Computed properties of TaNiGe (P-6m2)

TaNiGe was built from TaNiGa (P-6m2) by replacing Ga by Ge.

Our DFT code relaxed the cell in r2SCAN, with our DFT code's soft PAW datasets, plane waves to 500 eV, Gaussian smearing of 0.1 eV. That geometry also served for the hybrid HSE06 (our DFT code). A copy was also relaxed with PBEsol (our DFT code).

Computing times, on virtual CPUs of a shared AMD EPYC server
Method | k-points | One run
r2SCAN (our DFT code) | 10×10×13 | 27 s on 1 CPU
r2SCAN (VASP) | 10×10×13 | not given
PBEsol (our DFT code) | 10×10×13 | 24 s on 1 CPU
r2SCAN+rVV10 (VASP) | 10×10×13 | not given
OFR2 (VASP) | 10×10×13 | not given
HSE06 (our DFT code) | 8×8×11 | 47 s on 2 CPUs
RPA@r2SCAN (VASP) | n/a | not given
One run is the wall time to compute the 3-atom cell from scratch, at fixed geometry with those k-points, plus any analysis of its bands, orbitals and charges, which differs between methods. The RPA's time for a cell covers about twenty starts of its program, on the primitive cell and several k-meshes, which count as one run.

A machine-learned potential finds that this structure, once disturbed, distorts and gains at least 30 meV per atom. The properties listed below are for a state with no moment on Ni. HSE06 tends to make a metal's bands too wide and its moments too large, so a GGA is often nearer to measurement. The density of states is a broadened average over interpolated bands, and can be 20% or more from the value at the Fermi level itself.

Property | Method and value
Formation energy (eV/atom) | r2SCAN gives −0.301, PBEsol gives −0.371
Volume per atom (Å³) | r2SCAN gives 14.08, PBEsol gives 13.93
Bulk modulus (GPa) | PBEsol gives 213
Density of states at E_F (states/eV per atom) | r2SCAN gives 0.56, HSE06 gives 0.32, PBEsol gives 0.67
Shear modulus (GPa) | PBEsol gives 85
Debye temperature from elasticity (K) | PBEsol gives 363

It has no band gap in r2SCAN, and the states at the Fermi level are mainly Ta d and Ni d. It has none in HSE06 either.

At 0 K, PBEsol finds no imaginary vibration at the zone centre, though the machine-learned potential MACE-MPA-0 finds it unstable, with imaginary vibration in a supercell of 48 atoms (down to 86i cm⁻¹). The RPA's numerical error is about 5 meV per atom in a crystal with a clear gap and 15 in one without, or at times three times that, so it doesn't resolve smaller differences. Its formation energies count from magnetic elements whose own energies can be 0.1 to 0.2 eV per atom off. In RPA@r2SCAN (VASP), at the r2SCAN geometry, this crystal's formation energy from the elements is −0.325 eV/atom.

data_TaNiGe
_symmetry_space_group_name_H-M 'P-6m2'
_symmetry_Int_Tables_number 187
_cell_length_a 4.037
_cell_length_b 4.037
_cell_length_c 2.993
_cell_angle_alpha 90
_cell_angle_beta 90
_cell_angle_gamma 120
loop_
_atom_site_label
_atom_site_fract_x
_atom_site_fract_y
_atom_site_fract_z
Ni1 0.3333 0.6667 0.5
Ge1 0.6667 0.3333 0.5
Ta1 0 0 0